Relaxed structures: Zr2CN

One point defect at a time was put into Zr2CN: C vacancy (site 1 of 2); Zr vacancy (next to 3 C and 3 N); Zr vacancy (next to 6 C). The perfect cell has 36 atoms. Its lattice was held, and the atoms relaxed.

Zr2CN (P-3m1), relaxed in PBE (Quantum ESPRESSO):
{"group": "P-3m1", "cell": {"a": 3.294, "c": 16.091}, "sites": [["C", "1a", 0, 0, 0], ["C", "2d", "1/3", "2/3", 0.8284], ["N", "1b", 0, 0, 0.5], ["N", "2d", "1/3", "2/3", 0.3375], ["Zr", "2c", 0, 0, 0.2506], ["Zr", "2d", "1/3", "2/3", 0.0835], ["Zr", "2d", "1/3", "2/3", 0.5804]]}

A neutral C vacancy (site 1 of 2) in Zr2CN (P-3m1), 36-atom cell, relaxed in PBE (Quantum ESPRESSO):
{"group": "P31m", "cell": {"a": 5.706, "c": 16.091}, "sites": [["C", "2b", "1/3", "2/3", 0.3285], ["C", "3c", 0, 0.3349, 0.4978], ["C", "3c", 0, 0.6663, 0.6706], ["N", "1a", 0, 0, 0.8373], ["N", "2b", "1/3", "2/3", 0.8374], ["N", "3c", 0, 0.331, 0.9988], ["N", "3c", 0, 0.6654, 0.1633], ["Zr", "1a", 0, 0, 0.0828], ["Zr", "1a", 0, 0, 0.5827], ["Zr", "2b", "1/3", "2/3", 0.0796], ["Zr", "2b", "1/3", "2/3", 0.5852], ["Zr", "3c", 0, 0.3328, 0.7504], ["Zr", "3c", 0, 0.3508, 0.2438], ["Zr", "3c", 0, 0.6515, 0.4177], ["Zr", "3c", 0, 0.6667, 0.9187]]}

A neutral Zr vacancy (next to 3 C and 3 N) in Zr2CN (P-3m1), 36-atom cell, relaxed in PBE (Quantum ESPRESSO):
{"group": "P31m", "cell": {"a": 5.706, "c": 16.091}, "sites": [["C", "1a", 0, 0, 0.4978], ["C", "2b", "1/3", "2/3", 0.5007], ["C", "3c", 0, 0.3329, 0.6707], ["C", "3c", 0, 0.6458, 0.3307], ["N", "1a", 0, 0, 0.9997], ["N", "2b", "1/3", "2/3", 0.9996], ["N", "3c", 0, 0.3501, 0.1532], ["N", "3c", 0, 0.6673, 0.837], ["Zr", "1a", 0, 0, 0.7495], ["Zr", "2b", "1/3", "2/3", 0.2522], ["Zr", "2b", "1/3", "2/3", 0.751], ["Zr", "3c", 0, 0.329, 0.4136], ["Zr", "3c", 0, 0.3318, 0.9174], ["Zr", "3c", 0, 0.6645, 0.5825], ["Zr", "3c", 0, 0.6753, 0.0856]]}

A neutral Zr vacancy (next to 6 C) in Zr2CN (P-3m1), 36-atom cell, relaxed in PBE (Quantum ESPRESSO):
{"group": "P31m", "cell": {"a": 5.706, "c": 16.091}, "sites": [["C", "1a", 0, 0, 0.6697], ["C", "2b", "1/3", "2/3", 0.6723], ["C", "3c", 0, 0.351, 0.3232], ["C", "3c", 0, 0.6459, 0.5027], ["N", "1a", 0, 0, 0.1593], ["N", "2b", "1/3", "2/3", 0.1576], ["N", "3c", 0, 0.3319, 0.8369], ["N", "3c", 0, 0.6682, 0.9997], ["Zr", "1a", 0, 0, 0.9171], ["Zr", "2b", "1/3", "2/3", 0.417], ["Zr", "2b", "1/3", "2/3", 0.9183], ["Zr", "3c", 0, 0.3279, 0.5804], ["Zr", "3c", 0, 0.3339, 0.0813], ["Zr", "3c", 0, 0.6648, 0.7492], ["Zr", "3c", 0, 0.6763, 0.2541]]}
